Relaxed structures: TiTaMo2

Films of TiTaMo2 were cut with (001), (010) or (110) faces. Each has the bulk's composition, and bare surfaces. Indices refer to the conventional cell of the ordered crystal (Cmcm). On the cubic axes of the simpler crystal in which Ti and Ta aren't told apart, (001) is of the type {110}, (010) is of the type {110} and (110) is of the type {211}. The in-plane lattice was held at the bulk's, and all atoms relaxed.

TiTaMo2 (Cmcm), relaxed in PBEsol:
{"group": "Cmcm", "cell": {"a": 6.32, "b": 8.919, "c": 4.497}, "sites": [["Mo", "8g", 0.2498, 0.1249, 0.25], ["Ta", "4c", 0, 0.3736, 0.25], ["Ti", "4c", 0, 0.1237, 0.75]]}

TiTaMo2 (Cmcm), relaxed in r2SCAN+SOC:
{"group": "Cmcm", "cell": {"a": 6.371, "b": 8.978, "c": 4.532}, "sites": [["Mo", "8g", 0.2495, 0.3751, 0.75], ["Ta", "4c", 0, 0.3736, 0.25], ["Ti", "4c", 0, 0.1235, 0.75]]}

The (001) surface of TiTaMo2 (Cmcm), 9.0 Å film, relaxed in r2SCAN:
16
Lattice="5.5048 0.0034 0 -1.8219 5.1946 0 0 0 19.7472" pbc="T T F"
Mo 1.837 0.649 6.519
Mo 3.68 3.249 6.519
Ti 4.591 0.651 6.578
Ta 0.923 3.25 6.58
Ta 2.768 1.942 8.746
Mo 0.008 1.952 8.723
Mo 1.844 4.543 8.723
Ti -0.916 4.553 8.74
Ti 4.599 0.645 11.008
Mo 1.839 0.655 11.024
Mo 3.675 3.246 11.024
Ta 0.915 3.256 11.001
Mo 0.003 1.949 13.228
Ta 2.76 1.948 13.167
Ti -0.908 4.547 13.169
Mo 1.846 4.549 13.228

The (001) surface of TiTaMo2 (Cmcm), 9.0 Å film, relaxed in PBEsol:
16
Lattice="5.466 0.0002 0 -1.8121 5.1569 0 0 0 19.7472" pbc="T T F"
Mo 1.821 0.639 6.558
Ti 4.557 0.645 6.59
Ta 0.916 3.224 6.591
Mo 3.654 3.228 6.558
Mo 0.005 1.934 8.729
Ti -0.911 4.519 8.744
Mo 1.831 4.511 8.729
Ta 2.747 1.927 8.754
Mo 1.823 0.646 11.018
Ti 4.565 0.638 11.003
Ta 0.907 3.23 10.994
Mo 3.649 3.223 11.018
Mo 0 1.93 13.189
Ta 2.738 1.933 13.157
Ti -0.903 4.513 13.157
Mo 1.833 4.518 13.189

The (001) surface of TiTaMo2 (Cmcm), 9.0 Å film, relaxed in r2SCAN+SOC:
16
Lattice="5.5048 0.0038 0 -1.8215 5.1947 0 0 0 19.7472" pbc="T T F"
Mo 1.837 0.651 6.521
Mo 3.679 3.249 6.521
Ti 4.592 0.651 6.576
Ta 0.923 3.25 6.582
Ta 2.767 1.943 8.746
Mo 0.008 1.952 8.725
Mo 1.845 4.544 8.725
Ti -0.916 4.553 8.74
Ti 4.599 0.646 11.008
Mo 1.839 0.655 11.023
Mo 3.675 3.247 11.023
Ta 0.916 3.255 11.001
Mo 0.005 1.949 13.226
Ta 2.761 1.948 13.165
Ti -0.908 4.548 13.172
Mo 1.846 4.548 13.226

The (010) surface of TiTaMo2 (Cmcm), 8.9 Å film, relaxed in r2SCAN:
16
Lattice="4.5324 0 0 0 6.3705 0 0 0 19.7134" pbc="T T F"
Mo 1.133 1.582 6.537
Mo 1.133 4.788 6.537
Ta 3.399 0 6.567
Ti 3.399 3.185 6.616
Ta 1.133 0 8.744
Mo 3.399 1.592 8.71
Ti 1.133 3.185 8.723
Mo 3.399 4.778 8.71
Ti 3.399 0 10.99
Mo 1.133 1.593 11.003
Ta 3.399 3.185 10.969
Mo 1.133 4.777 11.003
Ti 1.133 0 13.097
Ta 1.133 3.185 13.146
Mo 3.399 1.603 13.177
Mo 3.399 4.767 13.177

The (010) surface of TiTaMo2 (Cmcm), 8.9 Å film, relaxed in PBEsol:
16
Lattice="4.4968 0 0 0 6.3203 0 0 0 19.7134" pbc="T T F"
Ta 3.373 0 6.571
Mo 1.124 1.576 6.569
Ti 3.373 3.16 6.623
Mo 1.124 4.744 6.569
Mo 3.373 1.582 8.715
Ti 1.124 3.16 8.73
Mo 3.373 4.738 8.715
Ta 1.124 0 8.751
Ti 3.373 0 10.983
Mo 1.124 1.578 10.998
Ta 3.373 3.16 10.962
Mo 1.124 4.743 10.998
Ti 1.124 0 13.091
Mo 3.373 1.584 13.145
Ta 1.124 3.16 13.142
Mo 3.373 4.736 13.145

The (010) surface of TiTaMo2 (Cmcm), 8.9 Å film, relaxed in r2SCAN+SOC:
16
Lattice="4.5314 0 0 0 6.3711 0 0 0 19.7134" pbc="T T F"
Mo 1.133 1.582 6.536
Mo 1.133 4.789 6.536
Ta 3.399 0 6.569
Ti 3.399 3.186 6.613
Ta 1.133 0 8.743
Mo 3.399 1.592 8.712
Ti 1.133 3.186 8.725
Mo 3.399 4.779 8.712
Ti 3.399 0 10.989
Mo 1.133 1.594 11.002
Ta 3.399 3.186 10.971
Mo 1.133 4.778 11.002
Ti 1.133 0 13.1
Ta 1.133 3.186 13.144
Mo 3.399 1.604 13.178
Mo 3.399 4.767 13.178

The (110) surface of TiTaMo2 (Cmcm), 10.3 Å film, relaxed in r2SCAN:
16
Lattice="4.5324 0 0 0 5.5048 0 0 0 22.0197" pbc="T T F"
Ta 1.133 4.731 6.639
Mo 1.133 1.977 6.67
Mo 3.399 3.681 7.695
Ti 3.399 0.97 7.785
Mo 1.133 0.024 9.028
Ti 1.133 2.769 9.048
Mo 3.399 1.833 10.389
Ta 3.399 4.58 10.357
Mo 1.133 3.642 11.631
Ta 1.133 0.895 11.663
Ti 3.399 2.706 12.972
Mo 3.399 5.451 12.992
Ti 1.133 4.505 14.235
Mo 1.133 1.794 14.325
Mo 3.399 3.498 15.349
Ta 3.399 0.744 15.381

The (110) surface of TiTaMo2 (Cmcm), 10.3 Å film, relaxed in PBEsol:
16
Lattice="4.4968 0 0 0 5.466 0 0 0 22.0197" pbc="T T F"
Mo 1.124 1.947 6.71
Ta 1.124 4.67 6.659
Mo 3.373 3.642 7.727
Ti 3.373 0.949 7.796
Mo 1.124 0.017 9.044
Ti 1.124 2.743 9.07
Mo 3.373 1.818 10.389
Ta 3.373 4.544 10.36
Mo 1.124 3.619 11.631
Ta 1.124 0.892 11.66
Ti 3.373 2.693 12.95
Mo 3.373 5.419 12.976
Ti 1.124 4.487 14.223
Mo 1.124 1.795 14.293
Mo 3.373 3.49 15.31
Ta 3.373 0.766 15.361

The (110) surface of TiTaMo2 (Cmcm), 10.3 Å film, relaxed in r2SCAN+SOC:
16
Lattice="4.5314 0 0 0 5.5048 0 0 0 22.0197" pbc="T T F"
Ta 1.133 4.732 6.638
Mo 1.133 1.976 6.667
Mo 3.399 3.676 7.696
Ti 3.399 0.965 7.784
Mo 1.133 0.024 9.032
Ti 1.133 2.769 9.048
Mo 3.399 1.832 10.389
Ta 3.399 4.58 10.357
Mo 1.133 3.643 11.631
Ta 1.133 0.896 11.663
Ti 3.399 2.707 12.971
Mo 3.399 5.452 12.988
Ti 1.133 4.51 14.236
Mo 1.133 1.799 14.324
Ta 3.399 0.744 15.382
Mo 3.399 3.5 15.352
